Relaxed structures: Ag9In2Ga

One point defect at a time was put into Ag9In2Ga: Ag vacancy (site 4 of 4); Ag-on-In antisite; He interstitial. The perfect cell has 24 atoms. Its lattice was held, and the atoms relaxed.

Ag9In2Ga (P4/mmm), relaxed in r2SCAN:
{"group": "P4/mmm", "cell": {"a": 4.147, "c": 12.481}, "sites": [["Ag", "1a", 0, 0, 0], ["Ag", "2e", 0, 0.5, 0.5], ["Ag", "2g", 0, 0, 0.3285], ["Ag", "4i", 0, 0.5, 0.159], ["Ga", "1c", 0.5, 0.5, 0], ["In", "2h", 0.5, 0.5, 0.33]]}

Ag9In2Ga (P4/mmm), relaxed in PBEsol:
{"group": "P4/mmm", "cell": {"a": 4.094, "c": 12.383}, "sites": [["Ag", "1a", 0, 0, 0], ["Ag", "2e", 0, 0.5, 0.5], ["Ag", "2g", 0, 0, 0.3286], ["Ag", "4i", 0, 0.5, 0.1592], ["Ga", "1c", 0.5, 0.5, 0], ["In", "2h", 0.5, 0.5, 0.33]]}

A neutral Ag vacancy (site 4 of 4) in Ag9In2Ga (P4/mmm), 24-atom cell, relaxed in r2SCAN:
23
Lattice="-4.1471 4.1471 0 -4.1471 -4.1471 0 4.1471 0 12.4806" pbc="T T T"
Ag -4.147 -4.033 0.056
Ga -2.088 -2.074 0.061
Ag -4.147 -0.115 0.056
Ga -2.059 2.074 0.061
Ag -4.147 2.074 1.935
Ag -6.221 0 1.987
Ag -2.074 0 1.987
In -2.128 -2.074 4.031
In -2.02 2.074 4.031
Ag -4.147 0.021 4.077
Ag 0 -0.021 4.077
Ag -4.147 -2.074 6.2
Ag -6.221 0 6.225
Ag -2.074 0 6.225
Ag -4.147 2.074 6.22
In -2.087 -2.074 8.369
Ag -4.147 -0.001 8.376
Ag 0 0.001 8.376
In -2.06 2.074 8.369
Ag 0 -2.074 10.484
Ag -2.074 0 10.521
Ag 2.074 0 10.521
Ag 0 2.074 10.568

A neutral Ag vacancy (site 4 of 4) in Ag9In2Ga (P4/mmm), 24-atom cell, relaxed in PBEsol:
23
Lattice="-4.0944 4.0944 0 -4.0944 -4.0944 0 4.0944 0 12.3828" pbc="T T T"
Ag -4.094 -3.993 0.053
Ga -2.064 -2.047 0.059
Ag -4.094 -0.102 0.053
Ga -2.03 2.047 0.059
Ag -4.094 2.047 1.927
Ag -6.142 0 1.974
Ag -2.047 0 1.974
In -2.106 -2.047 4.005
Ag -4.094 0.028 4.044
Ag 0 -0.028 4.044
In -1.988 2.047 4.005
Ag -4.094 -2.047 6.155
Ag -6.142 0 6.173
Ag -2.047 0 6.173
Ag -4.094 2.047 6.177
In -2.058 -2.047 8.3
Ag -4.094 -0.001 8.312
Ag 0 0.001 8.312
In -2.036 2.047 8.3
Ag 0 -2.047 10.402
Ag -2.047 0 10.438
Ag 2.047 0 10.438
Ag 0 2.047 10.472

A neutral Ag-on-In antisite in Ag9In2Ga (P4/mmm), 24-atom cell, relaxed in r2SCAN:
{"group": "I4mm", "cell": {"a": 5.865, "c": 24.961}, "sites": [["Ag", "2a", 0, 0, 0.165], ["Ag", "4b", 0, 0.5, 0.0002], ["Ag", "4b", 0, 0.5, 0.1643], ["Ag", "4b", 0, 0.5, 0.3357], ["Ag", "8c", 0.2482, 0.2482, 0.249], ["Ag", "8c", 0.2483, 0.2483, 0.0804], ["Ag", "8c", 0.2498, 0.2498, 0.9205], ["Ga", "2a", 0, 0, 0.001], ["Ga", "2a", 0, 0, 0.5007], ["In", "2a", 0, 0, 0.3343], ["In", "2a", 0, 0, 0.665], ["In", "2a", 0, 0, 0.834]]}

A neutral Ag-on-In antisite in Ag9In2Ga (P4/mmm), 24-atom cell, relaxed in PBEsol:
{"group": "I4mm", "cell": {"a": 5.79, "c": 24.766}, "sites": [["Ag", "2a", 0, 0, 0.1651], ["Ag", "4b", 0, 0.5, 0.0002], ["Ag", "4b", 0, 0.5, 0.1643], ["Ag", "4b", 0, 0.5, 0.3357], ["Ag", "8c", 0.2482, 0.2482, 0.249], ["Ag", "8c", 0.2483, 0.2483, 0.0805], ["Ag", "8c", 0.2499, 0.2499, 0.9204], ["Ga", "2a", 0, 0, 0.001], ["Ga", "2a", 0, 0, 0.5009], ["In", "2a", 0, 0, 0.3342], ["In", "2a", 0, 0, 0.6651], ["In", "2a", 0, 0, 0.8338]]}

A neutral He interstitial in Ag9In2Ga (P4/mmm), 24-atom cell, relaxed in r2SCAN:
25
Lattice="-4.1471 4.1471 0 -4.1471 -4.1471 0 4.1471 0 12.4806" pbc="T T T"
Ag -0.03 -0.017 0.015
Ag -4.152 -1.96 1.834
Ag -6.119 0.008 1.834
Ag -2.142 0.009 1.963
Ag -4.151 2.018 1.963
Ag 0.095 0.107 3.5
In -2.083 -2.07 4.14
Ag -4.13 0.03 4.149
In -2.067 2.093 4.143
He -0.229 -0.217 5.528
Ag -0.036 2.136 6.321
Ag -2.023 4.124 6.321
Ag -2.272 -0.027 6.451
Ag -4.186 1.887 6.451
In -2.114 -2.101 8.435
Ag -0.025 -0.012 8.433
In -2.081 2.079 8.426
Ag -4.179 -0.02 8.593
Ag 2.059 -0.002 10.52
Ag -0.014 2.071 10.52
Ag -0.012 -2.069 10.553
Ag -2.081 0 10.553
Ag 0.037 0.049 12.409
Ga 2.088 -2.047 12.468
Ga 2.05 2.062 12.466

A neutral He interstitial in Ag9In2Ga (P4/mmm), 24-atom cell, relaxed in PBEsol:
25
Lattice="-4.0944 4.0944 0 -4.0944 -4.0944 0 4.0944 0 12.3828" pbc="T T T"
Ag -0.026 -0.014 0.012
Ag -4.094 -1.936 1.826
Ag -6.042 0.012 1.826
Ag -2.107 0.013 1.949
Ag -4.094 2 1.949
Ag 0.1 0.112 3.492
In -2.048 -2.036 4.117
Ag -4.081 0.025 4.119
In -2.044 2.062 4.12
He -0.238 -0.225 5.46
Ag -0.038 2.098 6.272
Ag -2.008 4.069 6.272
Ag -2.238 -0.028 6.4
Ag -4.135 1.869 6.4
In -2.088 -2.076 8.367
Ag -0.026 -0.014 8.355
In -2.057 2.05 8.361
Ag -4.129 -0.022 8.519
Ag 2.031 -0.002 10.435
Ag -0.014 2.043 10.435
Ag -0.012 -2.041 10.464
Ag -2.053 0 10.464
Ag 0.037 0.049 12.316
Ga 2.061 -2.021 12.37
Ga 2.028 2.04 12.369
